Monoclinic PbMgSSe from first principles

PbMgSSe was built from PbSnSSe (C2/m; itself made from PbS by substitution) by replacing Sn by Mg.

r2SCAN: meta-GGA DFT (our DFT code), gave the structure
HSE06: hybrid DFT (our DFT code), at the r2SCAN geometry

Computing times, on virtual CPUs of a shared AMD EPYC server
Method | k-points | One run
r2SCAN (our DFT code) | 6×6×4 | 43 s on 1 CPU
r2SCAN (VASP) | 6×6×4 | not given
TASK (GPAW) | 6×6×4 | not given
HSE06 (our DFT code) | 4×4×2 | 75 s on 1 CPU
N12-SX (VASP) | 4×4×2 | not given
One run is the wall time to compute the 8-atom cell from scratch, at fixed geometry with those k-points, plus any analysis of its bands, orbitals and charges, which differs between methods.

Spin-orbit coupling is left out of the properties listed below, though the crystal holds Pb. The formation energy's elemental references include the S8 molecule. For the thermal conductivity, force constants were fitted to randomly displaced supercells, with k-meshes of their own, for the phonons' Boltzmann equation with three-phonon, four-phonon and isotope scattering. The crystal is perfect, ordered and at its 0 K volume, and conduction and scattering by electrons are left out. With r2SCAN or PBEsol, half of about 90 measured crystals came within a fifth and nine in ten within a factor of 2, not counting the softest and most anharmonic, for which no value is given. Heat that tunnels between modes is added, by Wigner's formula. Where vibrations are sensitive to thermal motion, as here, PBEsol has typically come out a sixth too low. A random alloy can conduct several times less than an ordered one, and tens of times less if its masses differ widely.

Method | Band gap (eV) | Formation energy (eV/atom) | Volume per atom (Å³) | Mean lattice thermal conductivity at 300 K (W/(m K))
r2SCAN | 1.27 | −1.069 | 23.45 | 1.17
HSE06 | 1.46 | n/a | n/a | n/a

In r2SCAN the gap is indirect; the valence edge is mainly S p and Se p. VdW-DF2 in the program VASP disagrees on the volume per atom, giving 25.52 Å³. PBEsol in our DFT code disagrees on the band gap, giving 0.84 eV.

At 0 K, r2SCAN finds no imaginary vibration at the zone centre.

{"space_group": "C2/m (No. 12)", "abc_angstrom": [13.733, 4.008, 6.905], "angles": [90, 99.28, 90], "sites": [["S", "4i", 0.5993, 0, 0.362], ["Se", "4i", 0.1138, 0, 0.8719], ["Mg", "2c", 0, 0, 0.5], ["Mg", "2b", 0, 0.5, 0], ["Pb", "4i", 0.2422, 0, 0.2583]]}